Computed properties of Pb2Ge3C (P3m1)

Pb2Ge3C was modelled from Sn2Ge3C (P3m1; itself made from Ge by substitution) by replacing Sn by Pb.

Method
r2SCAN: meta-GGA DFT (our DFT code), gave the structure
HSE06: hybrid DFT (our DFT code), relaxed for itself
PBEsol: plane-wave DFT (our DFT code), relaxed for itself
MACE-MPA-0: machine-learned potential, relaxed for itself

Computing times, on virtual CPUs of a shared AMD EPYC server
Method | k-points | One run
r2SCAN (our DFT code) | 12×12×4 | 79 s on 1 CPU
r2SCAN (GPAW) | 12×12×4 | not given
PBEsol (our DFT code) | 12×12×4 | 56 s on 1 CPU
mBEEF (VASP) | 12×12×4 | not given
r2SCAN+SOC (our DFT code) | 12×12×4 | 79 s on 2 CPUs
HSE06 (our DFT code) | 10×10×3 | 55 s on 6 CPUs
MACE-MPA-0 | n/a | under 1 s on 1 CPU
One run is the wall time to compute the 6-atom cell from scratch, at fixed geometry with those k-points, plus any analysis of its bands, orbitals and charges, which differs between methods.

The formation energy's elemental references include diamond-cubic C. HSE06 tends to make a metal's bands too wide and its moments too large, so a GGA is often nearer to measurement. The density of states is a broadened average over interpolated bands, and can be 20% or more from the value at the Fermi level itself.

Properties
Formation energy (eV/atom): r2SCAN gives 0.559, HSE06 gives 0.636, PBEsol gives 0.605, MACE-MPA-0 gives 0.547
Volume per atom (Å³): r2SCAN gives 24.41, HSE06 gives 24.19, PBEsol gives 24.13, MACE-MPA-0 gives 24.77
Bulk modulus (GPa): PBEsol gives 56, MACE-MPA-0 gives 40
Density of states at E_F (states/eV per atom): r2SCAN gives 0.18, HSE06 gives 0.13, PBEsol gives 0.20
Shear modulus (GPa): PBEsol gives 25, MACE-MPA-0 gives 12
Debye temperature from elasticity (K): PBEsol gives 211, MACE-MPA-0 gives 150

It has no band gap in r2SCAN. It has none in HSE06 either.

Stability
At 0 K, MACE-MPA-0 finds no imaginary vibration in a supercell of 24 atoms. In r2SCAN it is unstable against its elements.

Structure
{"space_group": "P3m1 (No. 156)", "abc_angstrom": [4.061, 4.061, 10.254], "angles": [90, 90, 120], "sites": [["C", "1a", 0, 0, 0.7836], ["Ge", "1a", 0, 0, 0.9761], ["Ge", "1c", 0.6667, 0.3333, 0.0597], ["Ge", "1c", 0.6667, 0.3333, 0.2964], ["Pb", "1b", 0.3333, 0.6667, 0.4188], ["Pb", "1b", 0.3333, 0.6667, 0.7154]]}